Relaxed structures: Zr2InN

Biaxial strain was applied to Zr2InN in the (0001) plane. Positive strain is tensile. The atoms and the rest of the lattice relaxed, so that the only stress is the imposed one.

Zr2InN (P63/mmc), relaxed in LDA (CP2K):
{"group": "P6_3/mmc", "cell": {"a": 3.241, "c": 14.654}, "sites": [["In", "2c", "1/3", "2/3", 0.25], ["N", "2a", 0, 0, 0], ["Zr", "4f", "1/3", "2/3", 0.5839]]}

Zr2InN (P63/mmc), -1.5% biaxial strain in the (0001) plane, relaxed in r2SCAN (our DFT code):
{"group": "P6_3/mmc", "cell": {"a": 3.242, "c": 15.08}, "sites": [["In", "2c", "1/3", "2/3", 0.25], ["N", "2a", 0, 0, 0], ["Zr", "4f", "1/3", "2/3", 0.5842]]}

Zr2InN (P63/mmc), -1.5% biaxial strain in the (0001) plane, relaxed in PBEsol (our DFT code):
{"group": "P6_3/mmc", "cell": {"a": 3.213, "c": 14.974}, "sites": [["In", "2c", "1/3", "2/3", 0.25], ["N", "2a", 0, 0, 0], ["Zr", "4f", "1/3", "2/3", 0.584]]}

Zr2InN (P63/mmc), -1.5% biaxial strain in the (0001) plane, relaxed in r2SCAN+SOC (our DFT code):
{"group": "P6_3/mmc", "cell": {"a": 3.242, "c": 15.074}, "sites": [["In", "2c", "1/3", "2/3", 0.25], ["N", "2a", 0, 0, 0], ["Zr", "4f", "1/3", "2/3", 0.5842]]}

Zr2InN (P63/mmc), -1.5% biaxial strain in the (0001) plane, relaxed in HSE06 (our DFT code):
{"group": "P6_3/mmc", "cell": {"a": 3.23, "c": 15.056}, "sites": [["In", "2c", "1/3", "2/3", 0.25], ["N", "2a", 0, 0, 0], ["Zr", "4f", "1/3", "2/3", 0.5836]]}

Zr2InN (P63/mmc), -0.75% biaxial strain in the (0001) plane, relaxed in r2SCAN (our DFT code):
{"group": "P6_3/mmc", "cell": {"a": 3.267, "c": 14.991}, "sites": [["In", "2c", "1/3", "2/3", 0.25], ["N", "2a", 0, 0, 0], ["Zr", "4f", "1/3", "2/3", 0.5841]]}

Zr2InN (P63/mmc), -0.75% biaxial strain in the (0001) plane, relaxed in PBEsol (our DFT code):
{"group": "P6_3/mmc", "cell": {"a": 3.238, "c": 14.888}, "sites": [["In", "2c", "1/3", "2/3", 0.25], ["N", "2a", 0, 0, 0], ["Zr", "4f", "1/3", "2/3", 0.5839]]}

Zr2InN (P63/mmc), -0.75% biaxial strain in the (0001) plane, relaxed in r2SCAN+SOC (our DFT code):
{"group": "P6_3/mmc", "cell": {"a": 3.267, "c": 14.985}, "sites": [["In", "2c", "1/3", "2/3", 0.25], ["N", "2a", 0, 0, 0], ["Zr", "4f", "1/3", "2/3", 0.5841]]}

Zr2InN (P63/mmc), -0.75% biaxial strain in the (0001) plane, relaxed in HSE06 (our DFT code):
{"group": "P6_3/mmc", "cell": {"a": 3.254, "c": 14.97}, "sites": [["In", "2c", "1/3", "2/3", 0.25], ["N", "2a", 0, 0, 0], ["Zr", "4f", "1/3", "2/3", 0.5834]]}

Zr2InN (P63/mmc), +0.75% biaxial strain in the (0001) plane, relaxed in r2SCAN (our DFT code):
{"group": "P6_3/mmc", "cell": {"a": 3.316, "c": 14.807}, "sites": [["In", "2c", "1/3", "2/3", 0.25], ["N", "2a", 0, 0, 0], ["Zr", "4f", "1/3", "2/3", 0.5837]]}

Zr2InN (P63/mmc), +0.75% biaxial strain in the (0001) plane, relaxed in PBEsol (our DFT code):
{"group": "P6_3/mmc", "cell": {"a": 3.286, "c": 14.697}, "sites": [["In", "2c", "1/3", "2/3", 0.25], ["N", "2a", 0, 0, 0], ["Zr", "4f", "1/3", "2/3", 0.5835]]}

Zr2InN (P63/mmc), +0.75% biaxial strain in the (0001) plane, relaxed in r2SCAN+SOC (our DFT code):
{"group": "P6_3/mmc", "cell": {"a": 3.316, "c": 14.8}, "sites": [["In", "2c", "1/3", "2/3", 0.25], ["N", "2a", 0, 0, 0], ["Zr", "4f", "1/3", "2/3", 0.5838]]}

Zr2InN (P63/mmc), +0.75% biaxial strain in the (0001) plane, relaxed in HSE06 (our DFT code):
{"group": "P6_3/mmc", "cell": {"a": 3.304, "c": 14.783}, "sites": [["In", "2c", "1/3", "2/3", 0.25], ["N", "2a", 0, 0, 0], ["Zr", "4f", "1/3", "2/3", 0.5829]]}

Zr2InN (P63/mmc), +1.5% biaxial strain in the (0001) plane, relaxed in r2SCAN (our DFT code):
{"group": "P6_3/mmc", "cell": {"a": 3.341, "c": 14.722}, "sites": [["In", "2c", "1/3", "2/3", 0.25], ["N", "2a", 0, 0, 0], ["Zr", "4f", "1/3", "2/3", 0.5835]]}

Zr2InN (P63/mmc), +1.5% biaxial strain in the (0001) plane, relaxed in PBEsol (our DFT code):
{"group": "P6_3/mmc", "cell": {"a": 3.311, "c": 14.606}, "sites": [["In", "2c", "1/3", "2/3", 0.25], ["N", "2a", 0, 0, 0], ["Zr", "4f", "1/3", "2/3", 0.5832]]}

Zr2InN (P63/mmc), +1.5% biaxial strain in the (0001) plane, relaxed in OFR2 (VASP):
{"group": "P6_3/mmc", "cell": {"a": 3.323, "c": 14.635}, "sites": [["In", "2c", "1/3", "2/3", 0.25], ["N", "2a", 0, 0, 0], ["Zr", "4f", "1/3", "2/3", 0.5838]]}

Zr2InN (P63/mmc), +1.5% biaxial strain in the (0001) plane, relaxed in r2SCAN+SOC (our DFT code):
{"group": "P6_3/mmc", "cell": {"a": 3.341, "c": 14.716}, "sites": [["In", "2c", "1/3", "2/3", 0.25], ["N", "2a", 0, 0, 0], ["Zr", "4f", "1/3", "2/3", 0.5835]]}

Zr2InN (P63/mmc), +1.5% biaxial strain in the (0001) plane, relaxed in HSE06 (our DFT code):
{"group": "P6_3/mmc", "cell": {"a": 3.328, "c": 14.707}, "sites": [["In", "2c", "1/3", "2/3", 0.25], ["N", "2a", 0, 0, 0], ["Zr", "4f", "1/3", "2/3", 0.5827]]}

Zr2InN (P63/mmc), +1.5% biaxial strain in the (0001) plane, relaxed in LDA (CP2K):
{"group": "P6_3/mmc", "cell": {"a": 3.289, "c": 14.462}, "sites": [["In", "2c", "1/3", "2/3", 0.25], ["N", "2a", 0, 0, 0], ["Zr", "4f", "1/3", "2/3", 0.5834]]}

Zr2InN (P63/mmc), +1.5% biaxial strain in the (0001) plane, other dimensions held, relaxed in r2SCAN (our DFT code):
{"group": "P6_3/mmc", "cell": {"a": 3.341, "c": 14.899}, "sites": [["In", "2c", "1/3", "2/3", 0.25], ["N", "2a", 0, 0, 0], ["Zr", "4f", "1/3", "2/3", 0.5831]]}

Zr2InN (P63/mmc), +1.5% biaxial strain in the (0001) plane, other dimensions held, relaxed in PBEsol (our DFT code):
{"group": "P6_3/mmc", "cell": {"a": 3.311, "c": 14.795}, "sites": [["In", "2c", "1/3", "2/3", 0.25], ["N", "2a", 0, 0, 0], ["Zr", "4f", "1/3", "2/3", 0.5828]]}

Zr2InN (P63/mmc), +1.5% biaxial strain in the (0001) plane, other dimensions held, relaxed in r2SCAN+SOC (our DFT code):
{"group": "P6_3/mmc", "cell": {"a": 3.341, "c": 14.893}, "sites": [["In", "2c", "1/3", "2/3", 0.25], ["N", "2a", 0, 0, 0], ["Zr", "4f", "1/3", "2/3", 0.5832]]}

Zr2InN (P63/mmc), +1.5% biaxial strain in the (0001) plane, other dimensions held, relaxed in HSE06 (our DFT code):
{"group": "P6_3/mmc", "cell": {"a": 3.328, "c": 14.873}, "sites": [["In", "2c", "1/3", "2/3", 0.25], ["N", "2a", 0, 0, 0], ["Zr", "4f", "1/3", "2/3", 0.5824]]}
